Relaxed structures: Li2BiNbO6

In Li2BiNbO6, every Nb atom was replaced by V or Sb. Each began in the structure of Li2BiNbO6, and the atoms and the lattice relaxed within its symmetry.

Li2BiVO6 (R3), held on the lattice of Li2BiNbO6, relaxed in PBEsol (VASP):
{"group": "R3", "cell": {"a": 5.221, "c": 14.008}, "sites": [["Bi", "3a", 0, 0, 0.9944], ["Li", "3a", 0, 0, 0.221], ["Li", "3a", 0, 0, 0.7002], ["O", "9b", 0.0038, 0.288, 0.5993], ["O", "9b", 0.0566, 0.7091, 0.1051], ["V", "3a", 0, 0, 0.4946]]}
